Relaxed structures: InGaPAs

Biaxial strain was applied to InGaPAs in the (0001) plane. Positive strain is tensile. Indices refer to the conventional cell of the ordered crystal (R3m). The atoms and the rest of the lattice relaxed, so that the only stress is the imposed one.

InGaPAs (R3m), -1% biaxial strain in the (0001) plane, relaxed in PBEsol (VASP):
{"group": "R3m", "cell": {"a": 4.029, "c": 20.234}, "sites": [["As", "3a", 0, 0, 0.6185], ["Ga", "3a", 0, 0, 0.498], ["In", "3a", 0, 0, 0.004], ["P", "3a", 0, 0, 0.1295]]}

InGaPAs (R3m), -0.5% biaxial strain in the (0001) plane, relaxed in PBEsol (VASP):
{"group": "R3m", "cell": {"a": 4.049, "c": 20.179}, "sites": [["As", "3a", 0, 0, 0.3812], ["Ga", "3a", 0, 0, 0.5022], ["In", "3a", 0, 0, 0.9963], ["P", "3a", 0, 0, 0.8703]]}

InGaPAs (R3m), +0.5% biaxial strain in the (0001) plane, relaxed in PBEsol (VASP):
{"group": "R3m", "cell": {"a": 4.09, "c": 20.07}, "sites": [["As", "3a", 0, 0, 0.3807], ["Ga", "3a", 0, 0, 0.5024], ["In", "3a", 0, 0, 0.9969], ["P", "3a", 0, 0, 0.8701]]}

InGaPAs (R3m), +1% biaxial strain in the (0001) plane, relaxed in PBEsol (VASP):
{"group": "R3m", "cell": {"a": 4.11, "c": 20.017}, "sites": [["As", "3a", 0, 0, 0.3804], ["Ga", "3a", 0, 0, 0.5025], ["In", "3a", 0, 0, 0.9971], ["P", "3a", 0, 0, 0.87]]}

InGaPAs (R3m), +1% biaxial strain in the (0001) plane, other dimensions held, relaxed in PBEsol (VASP):
{"group": "R3m", "cell": {"a": 4.11, "c": 20.124}, "sites": [["As", "3a", 0, 0, 0.3805], ["Ga", "3a", 0, 0, 0.5023], ["In", "3a", 0, 0, 0.997], ["P", "3a", 0, 0, 0.8701]]}
